Relaxed structures: VSn2S4Se2

In VSn2S4Se2, every V atom was replaced by Ti, Nb or Ta. Each began in the structure of VSn2S4Se2, and the atoms and the lattice relaxed within its symmetry.

VSn2S4Se2 (P3m1), spin-polarized, unstable to distortion according to a learned potential, relaxed in PBE+D3(BJ):
{"group": "P3m1", "cell": {"a": 3.597, "c": 17.373}, "sites": [["S", "1b", "1/3", "2/3", 0.4268], ["S", "1b", "1/3", "2/3", 0.7444], ["S", "1c", "2/3", "1/3", 0.2534], ["S", "1c", "2/3", "1/3", 0.9008], ["Se", "1b", "1/3", "2/3", 0.0837], ["Se", "1c", "2/3", "1/3", 0.5878], ["Sn", "1a", 0, 0, 0.3402], ["Sn", "1a", 0, 0, 0.9876], ["V", "1a", 0, 0, 0.6752]]}

TaSn2S4Se2 (P3m1), held on the lattice of VSn2S4Se2, relaxed in PBE+D3(BJ):
{"group": "P3m1", "cell": {"a": 3.597, "c": 17.373}, "sites": [["S", "1b", "1/3", "2/3", 0.4238], ["S", "1b", "1/3", "2/3", 0.7528], ["S", "1c", "2/3", "1/3", 0.2507], ["S", "1c", "2/3", "1/3", 0.9049], ["Se", "1b", "1/3", "2/3", 0.0873], ["Se", "1c", "2/3", "1/3", 0.5795], ["Sn", "1a", 0, 0, 0.3372], ["Sn", "1a", 0, 0, 0.9915], ["Ta", "1a", 0, 0, 0.6723]]}
